Relaxed structures: Al2B4N3P3

In Al2B4N3P3, every Al atom was replaced by Ga or In. Each began in the structure of Al2B4N3P3, and the atoms and the lattice relaxed within its symmetry.

Al2B4N3P3 (C222), relaxed in LDA (GPAW):
{"group": "C222", "cell": {"a": 4.488, "b": 13.319, "c": 3.984}, "sites": [["Al", "4k", 0.25, 0.25, 0.6231], ["B", "8l", 0.1872, 0.0738, 0.2392], ["N", "2a", 0, 0, 0], ["N", "4h", 0, 0.1345, 0.5], ["P", "2c", 0, 0.5, 0.5], ["P", "4g", 0, 0.3449, 0]]}

Ga2B4N3P3 (C222), relaxed in PBEsol (VASP):
{"group": "C222", "cell": {"a": 4.438, "b": 13.614, "c": 4.118}, "sites": [["B", "8l", 0.1888, 0.073, 0.2414], ["Ga", "4k", 0.25, 0.25, 0.6591], ["N", "2a", 0, 0, 0], ["N", "4h", 0, 0.1309, 0.5], ["P", "2c", 0, 0.5, 0.5], ["P", "4g", 0, 0.349, 0]]}

Ga2B4N3P3 (C222), relaxed in LDA (GPAW):
{"group": "C222", "cell": {"a": 4.422, "b": 13.627, "c": 4.079}, "sites": [["B", "8l", 0.1872, 0.0724, 0.2416], ["Ga", "4k", 0.25, 0.25, 0.6548], ["N", "2a", 0, 0, 0], ["N", "4h", 0, 0.1287, 0.5], ["P", "2c", 0, 0.5, 0.5], ["P", "4g", 0, 0.3503, 0]]}

In2B4N3P3 (C222), unstable to distortion according to a learned potential, relaxed in PBEsol (VASP):
{"group": "C222", "cell": {"a": 4.497, "b": 15.24, "c": 4.104}, "sites": [["B", "8l", 0.1813, 0.0654, 0.25], ["In", "4k", 0.25, 0.25, 0.6832], ["N", "2a", 0, 0, 0], ["N", "4h", 0, 0.1117, 0.5], ["P", "2c", 0, 0.5, 0.5], ["P", "4g", 0, 0.3665, 0]]}

In2B4N3P3 (C222), unstable to distortion according to a learned potential, relaxed in LDA (GPAW):
{"group": "C222", "cell": {"a": 4.456, "b": 15.086, "c": 4.081}, "sites": [["B", "8l", 0.1814, 0.0656, 0.2491], ["In", "4k", 0.25, 0.25, 0.6806], ["N", "2a", 0, 0, 0], ["N", "4h", 0, 0.1119, 0.5], ["P", "2c", 0, 0.5, 0.5], ["P", "4g", 0, 0.3658, 0]]}

Ga2B4N3P3 (C222), held on the lattice of Al2B4N3P3, relaxed in r2SCAN (VASP):
{"group": "C222", "cell": {"a": 4.504, "b": 13.428, "c": 4.057}, "sites": [["B", "8l", 0.1902, 0.0733, 0.2412], ["Ga", "4k", 0.25, 0.25, 0.6573], ["N", "2a", 0, 0, 0], ["N", "4h", 0, 0.1321, 0.5], ["P", "2c", 0, 0.5, 0.5], ["P", "4g", 0, 0.3482, 0]]}

Ga2B4N3P3 (C222), held on the lattice of Al2B4N3P3, relaxed in PBEsol (VASP):
{"group": "C222", "cell": {"a": 4.518, "b": 13.4, "c": 4.013}, "sites": [["B", "8l", 0.1875, 0.073, 0.2402], ["Ga", "4k", 0.25, 0.25, 0.6519], ["N", "2a", 0, 0, 0], ["N", "4h", 0, 0.1309, 0.5], ["P", "2c", 0, 0.5, 0.5], ["P", "4g", 0, 0.3489, 0]]}

Ga2B4N3P3 (C222), held on the lattice of Al2B4N3P3, relaxed in LDA (GPAW):
{"group": "C222", "cell": {"a": 4.488, "b": 13.318, "c": 3.985}, "sites": [["B", "8l", 0.1863, 0.0726, 0.2399], ["Ga", "4k", 0.25, 0.25, 0.6475], ["N", "2a", 0, 0, 0], ["N", "4h", 0, 0.1289, 0.5], ["P", "2c", 0, 0.5, 0.5], ["P", "4g", 0, 0.35, 0]]}
